Crystal record: Pt4S6TeSe (Cm)

This crystal was derived from Pt2S3Se (Pm; itself made from PtS2 by substitution) by replacing 50% of the Se by Te in an ordered pattern.

How was it computed?
Structure relaxed by r2SCAN+D3(BJ) in the program VASP. Also run on that structure: the hybrid HSE06+D3(BJ) (VASP) and revTPSS (VASP). Relaxed separately: rev-vdW-DF2 (VASP).

Computing times, on virtual CPUs of a shared AMD EPYC server
Method | k-points | One run
r2SCAN+D3(BJ) (VASP) | 6×6×6 | not given
r2SCAN+D3(BJ) (GPAW) | 6×6×6 | 12 min on 8 CPUs
rev-vdW-DF2 (VASP) | 6×6×6 | not given
revTPSS (VASP) | 6×6×6 | not given
HSE06+D3(BJ) (VASP) | 3×3×3 | not given
HSE03 (VASP) | 3×3×3 | not given
One run is the wall time to compute the 12-atom cell from scratch, at fixed geometry with those k-points, plus any analysis of its bands, orbitals and charges, which differs between methods.

Spin-orbit coupling is left out of the properties listed below, though the crystal holds Pt and Te. The formation energy's elemental references include the S8 molecule. The density of states is a broadened average over interpolated bands, and can be 20% or more from the value at the Fermi level itself.

Where are the atoms?
Monoclinic, Cm (No. 8), with a = 10.401 Å, b = 7.250 Å, c = 8.142 Å, β = 129.5°
S 2a (0.5375, 0, 0.834), 2a (0.0472, 0, 0.832), 4b (0.2247, 0.251, 0.670), 4b (0.2789, 0.252, 0.332)
Te 2a (0.4390, 0, 0.166)
Se 2a (0.9575, 0, 0.165)
Pt 4b (0.0012, 0.248, 0.995), 2a (0.2538, 0, 0.503), 2a (0.7553, 0, 0.506)

What does the calculation predict?
Property | Method and value
Band gap (eV) | r2SCAN+D3(BJ) gives 0.25, HSE06+D3(BJ) gives 0.55, rev-vdW-DF2 gives 0.00, revTPSS gives 0.15
Formation energy (eV/atom) | r2SCAN+D3(BJ) gives −0.468, rev-vdW-DF2 gives −0.433
Volume per atom (Å³) | r2SCAN+D3(BJ) gives 19.75, rev-vdW-DF2 gives 19.38
Density of states within 0.4 eV of E_F (states/eV per atom) | rev-vdW-DF2 gives 0.23

The tight-binding model GFN1-xTB has no result, as it relaxes the crystal to another structure.